Relaxed structures: CeTeCl

In CeTeCl, every Ce atom was replaced by Gd or Lu. Each began in the structure of CeTeCl, and the atoms and the lattice relaxed within its symmetry.

CeTeCl (P4/nmm), spin-polarized, relaxed in PBEsol+U (VASP):
{"group": "P4/nmm", "origin": 2, "cell": {"a": 4.434, "c": 8.219}, "sites": [["Ce", "2c", 0.25, 0.25, 0.7609], ["Cl", "2a", 0.25, 0.75, 0], ["Te", "2c", 0.25, 0.25, 0.365]]}

CeTeCl (P4/nmm), spin-polarized, relaxed in rMS-RPBEl (VASP):
{"group": "P4/nmm", "origin": 2, "cell": {"a": 4.516, "c": 8.299}, "sites": [["Ce", "2c", 0.25, 0.25, 0.7589], ["Cl", "2a", 0.25, 0.75, 0], ["Te", "2c", 0.25, 0.25, 0.3654]]}

CeTeCl (P4/nmm), spin-polarized, relaxed in HSE06 (our DFT code):
{"group": "P4/nmm", "origin": 2, "cell": {"a": 4.474, "c": 8.26}, "sites": [["Ce", "2c", 0.25, 0.25, 0.7599], ["Cl", "2a", 0.25, 0.75, 0], ["Te", "2c", 0.25, 0.25, 0.3643]]}

GdTeCl (P4/nmm), spin-polarized, relaxed in r2SCAN (our DFT code):
{"group": "P4/nmm", "origin": 2, "cell": {"a": 4.402, "c": 8.081}, "sites": [["Cl", "2a", 0.25, 0.75, 0], ["Gd", "2c", 0.25, 0.25, 0.7611], ["Te", "2c", 0.25, 0.25, 0.3651]]}

GdTeCl (P4/nmm), spin-polarized, relaxed in rMS-RPBEl (VASP):
{"group": "P4/nmm", "origin": 2, "cell": {"a": 4.419, "c": 8.122}, "sites": [["Cl", "2a", 0.25, 0.75, 0], ["Gd", "2c", 0.25, 0.25, 0.7604], ["Te", "2c", 0.25, 0.25, 0.3684]]}

GdTeCl (P4/nmm), spin-polarized, relaxed in HSE06 (our DFT code):
{"group": "P4/nmm", "origin": 2, "cell": {"a": 4.388, "c": 8.08}, "sites": [["Cl", "2a", 0.25, 0.75, 0], ["Gd", "2c", 0.25, 0.25, 0.7607], ["Te", "2c", 0.25, 0.25, 0.3662]]}

LuTeCl (P4/nmm), relaxed in PBEsol+U (VASP):
{"group": "P4/nmm", "origin": 2, "cell": {"a": 4.242, "c": 7.815}, "sites": [["Cl", "2a", 0.25, 0.75, 0], ["Lu", "2c", 0.25, 0.25, 0.7628], ["Te", "2c", 0.25, 0.25, 0.3677]]}

LuTeCl (P4/nmm), relaxed in r2SCAN (our DFT code):
{"group": "P4/nmm", "origin": 2, "cell": {"a": 4.304, "c": 7.893}, "sites": [["Cl", "2a", 0.25, 0.75, 0], ["Lu", "2c", 0.25, 0.25, 0.7614], ["Te", "2c", 0.25, 0.25, 0.3661]]}

LuTeCl (P4/nmm), relaxed in rMS-RPBEl (VASP):
{"group": "P4/nmm", "origin": 2, "cell": {"a": 4.293, "c": 7.954}, "sites": [["Cl", "2a", 0.25, 0.75, 0], ["Lu", "2c", 0.25, 0.25, 0.7612], ["Te", "2c", 0.25, 0.25, 0.3695]]}

LuTeCl (P4/nmm), relaxed in HSE06 (our DFT code):
{"group": "P4/nmm", "origin": 2, "cell": {"a": 4.301, "c": 7.906}, "sites": [["Cl", "2a", 0.25, 0.75, 0], ["Lu", "2c", 0.25, 0.25, 0.7608], ["Te", "2c", 0.25, 0.25, 0.3669]]}

LuTeCl (P4/nmm), held on the lattice of CeTeCl, relaxed in PBEsol (our DFT code):
{"group": "P4/nmm", "origin": 2, "cell": {"a": 4.406, "c": 8.136}, "sites": [["Cl", "2a", 0.25, 0.75, 0], ["Lu", "2c", 0.25, 0.25, 0.7619], ["Te", "2c", 0.25, 0.25, 0.3673]]}

LuTeCl (P4/nmm), held on the lattice of CeTeCl, relaxed in r2SCAN (our DFT code):
{"group": "P4/nmm", "origin": 2, "cell": {"a": 4.511, "c": 8.268}, "sites": [["Cl", "2a", 0.25, 0.75, 0], ["Lu", "2c", 0.25, 0.25, 0.7596], ["Te", "2c", 0.25, 0.25, 0.3658]]}

LuTeCl (P4/nmm), held on the lattice of CeTeCl, relaxed in rMS-RPBEl (VASP):
{"group": "P4/nmm", "origin": 2, "cell": {"a": 4.517, "c": 8.299}, "sites": [["Cl", "2a", 0.25, 0.75, 0], ["Lu", "2c", 0.25, 0.25, 0.7544], ["Te", "2c", 0.25, 0.25, 0.37]]}

LuTeCl (P4/nmm), held on the lattice of CeTeCl, relaxed in HSE06 (our DFT code):
{"group": "P4/nmm", "origin": 2, "cell": {"a": 4.474, "c": 8.259}, "sites": [["Cl", "2a", 0.25, 0.75, 0], ["Lu", "2c", 0.25, 0.25, 0.7591], ["Te", "2c", 0.25, 0.25, 0.3668]]}
